Crystal record: BaSrAg4Ge2Si2 (Amm2)

This crystal was derived from SrAg2GeSi (I4mm) by replacing 50% of the Sr by Ba in an ordered pattern.

Structure relaxed by r2SCAN in our DFT code. Relaxed separately: the hybrid HSE06 (our DFT code) and PBEsol (our DFT code).

Computing times, on virtual CPUs of a shared Intel Xeon server
Method | k-points | One run
r2SCAN (our DFT code) | 6×6×5 | 5.6 min on 2 CPUs
PBEsol (our DFT code) | 6×6×5 | 3.1 min on 1 CPU
MS1 (VASP) | 6×6×5 | not given
r2SCAN+rVV10 (our DFT code) | 6×6×5 | 2.3 min on 2 CPUs
HSE06 (our DFT code) | 6×6×5 | 3.6 min on 12 CPUs
HSE12s (our DFT code) | 6×6×5 | 4.7 min on 8 CPUs
One run is the wall time to compute the 10-atom cell from scratch, at fixed geometry with those k-points, plus any analysis of its bands, orbitals and charges, which differs between methods.

HSE06 tends to make a metal's bands too wide and its moments too large, so a GGA is often nearer to measurement. The density of states is a broadened average over interpolated bands, and can be 20% or more from the value at the Fermi level itself.

The crystal is orthorhombic (Amm2). Its primitive cell in fractional coordinates:
a, b, c = 6.196, 6.196, 6.373 Å; α, β, γ = 90°, 90°, 62.06°
Si 0.6178 0.6178 0
Si 0.1182 0.1182 0.5
Ge 0.8914 0.8914 0.5
Ge 0.3894 0.3894 0
Ba 0.9997 0.9997 0
Sr 0.4988 0.4988 0.5
Ag 0.9944 0.4979 0.255
Ag 0.4979 0.9944 0.745
Ag 0.4979 0.9944 0.255
Ag 0.9944 0.4979 0.745

Formation energy (eV/atom): r2SCAN gives −0.320, HSE06 gives −0.288, PBEsol gives −0.357
Volume per atom (Å³): r2SCAN gives 21.61, HSE06 gives 21.76, PBEsol gives 20.83
Bulk modulus (GPa): PBEsol gives 76
Density of states within 0.4 eV of E_F (states/eV per atom): r2SCAN gives 0.33, HSE06 gives 0.29, PBEsol gives 0.35
Shear modulus (GPa): PBEsol gives 41
Debye temperature from elasticity (K): PBEsol gives 294

It has no band gap in r2SCAN. It has none in HSE06 or HSE12s either.

At 0 K, r2SCAN finds no imaginary vibration at the zone centre. Its r2SCAN energy of mixing from SrAg2GeSi and BaAg2GeSi in the I4mm structure is +5 meV/atom.